Relaxed structures: SnGeSi4N8

In SnGeSi4N8, every Sn atom was replaced by Zr, Hf or Pb. Each began in the structure of SnGeSi4N8, and the atoms and the lattice relaxed within its symmetry.

SnGeSi4N8 (Pm), relaxed in PBE:
{"group": "Pm", "cell": {"a": 7.889, "b": 3.035, "c": 8.012, "beta": 119.4}, "sites": [["Ge", "1b", 0.403, 0.5, 0.1721], ["N", "1a", 0.3071, 0, 0.6517], ["N", "1a", 0.3219, 0, 0.0154], ["N", "1a", 0.7064, 0, 0.6441], ["N", "1a", 0.9706, 0, 0.3122], ["N", "1b", 0.0294, 0.5, 0.7021], ["N", "1b", 0.2908, 0.5, 0.335], ["N", "1b", 0.6736, 0.5, 0.3351], ["N", "1b", 0.7028, 0.5, 0.0052], ["Si", "1a", 0.1644, 0, 0.763], ["Si", "1a", 0.2224, 0, 0.4053], ["Si", "1b", 0.7733, 0.5, 0.583], ["Si", "1b", 0.8363, 0.5, 0.2478], ["Sn", "1a", 0.5981, 0, 0.8281]]}

HfGeSi4N8 (Pm), relaxed in PBE:
{"group": "Pm", "cell": {"a": 7.921, "b": 3.031, "c": 7.95, "beta": 118.43}, "sites": [["Ge", "1b", 0.4088, 0.5, 0.1731], ["Hf", "1a", 0.5904, 0, 0.8281], ["N", "1a", 0.302, 0, 0.6468], ["N", "1a", 0.3325, 0, 0.0139], ["N", "1a", 0.7128, 0, 0.6529], ["N", "1a", 0.9694, 0, 0.3053], ["N", "1b", 0.0306, 0.5, 0.7068], ["N", "1b", 0.2892, 0.5, 0.3311], ["N", "1b", 0.6756, 0.5, 0.3382], ["N", "1b", 0.6918, 0.5, 0.0048], ["Si", "1a", 0.1644, 0, 0.7626], ["Si", "1a", 0.219, 0, 0.4016], ["Si", "1b", 0.7773, 0.5, 0.5878], ["Si", "1b", 0.8361, 0.5, 0.2469]]}

PbGeSi4N8 (Pm), relaxed in PBE:
{"group": "Pm", "cell": {"a": 7.87, "b": 3.047, "c": 8.057, "beta": 118.7}, "sites": [["Ge", "1b", 0.3977, 0.5, 0.1696], ["N", "1a", 0.2983, 0, 0.6508], ["N", "1a", 0.3194, 0, 0.0123], ["N", "1a", 0.689, 0, 0.6228], ["N", "1a", 0.9749, 0, 0.3283], ["N", "1b", 0.0197, 0.5, 0.7033], ["N", "1b", 0.2877, 0.5, 0.3344], ["N", "1b", 0.6676, 0.5, 0.3253], ["N", "1b", 0.7621, 0.5, 0.0173], ["Pb", "1a", 0.5998, 0, 0.8373], ["Si", "1a", 0.154, 0, 0.7619], ["Si", "1a", 0.224, 0, 0.4089], ["Si", "1b", 0.7623, 0.5, 0.5727], ["Si", "1b", 0.8434, 0.5, 0.255]]}
